Orthorhombic In4PbSiP4 from first principles

This crystal was modelled from Au2PbP2 (Cmcm) by replacing 50% of the Pb by Si in an ordered pattern, then replacing Au by In.

We optimised the atoms and lattice with plane-wave PBEsol in VASP, keeping the symmetry. For comparison we relaxed it with the machine-learned potential PET-OMAD-S.

Computing times, on virtual CPUs of a shared server
Method | k-points | One run
PBEsol (VASP) | 10×10×3 | 3.1 min on 4 CPUs
PET-OMAD-S | n/a | under 1 s on 1 CPU
One run is the wall time to compute the 10-atom cell from scratch, at fixed geometry with those k-points, plus any analysis of its bands, orbitals and charges, which differs between methods.

An atom moved by 1.3 Å as the cell relaxed, so its bonds may not be those that it was built with. A machine-learned potential finds that this structure, once disturbed, distorts and gains at least 38 meV per atom. The density of states is a broadened average over interpolated bands, and can be 20% or more from the value at the Fermi level itself. In a related crystal, the density of states at E_F still moved on a denser k-mesh. The formation energy's elemental references include orthorhombic P.

The crystal is orthorhombic (Amm2). Its primitive cell in extended XYZ format, in Å:
10
Lattice="1.6001 -6.7642 0 1.6001 6.7642 0 0 0 10.7855" pbc="T T T"
P 1.6 -3.896 0.523
P 1.6 3.96 5.897
P 1.6 3.96 10.281
P 1.6 -3.896 4.87
In 1.6 -6.691 5.179
In 1.6 -2.53 2.696
In 1.6 -6.691 0.213
In 1.6 2.551 8.089
Si 1.6 0.087 2.696
Pb 1.6 -0.382 8.089

Method | Formation energy (eV/atom) | Volume per atom (Å³) | Density of states at E_F (states/eV per atom)
PBEsol | 0.100 | 23.35 | 0.31
PET-OMAD-S | 0.103 | 23.22 | n/a

It has no band gap in PBEsol.

At 0 K, PET-OMAD-S finds almost no stiffness against one strain. In PBEsol it is unstable against its elements.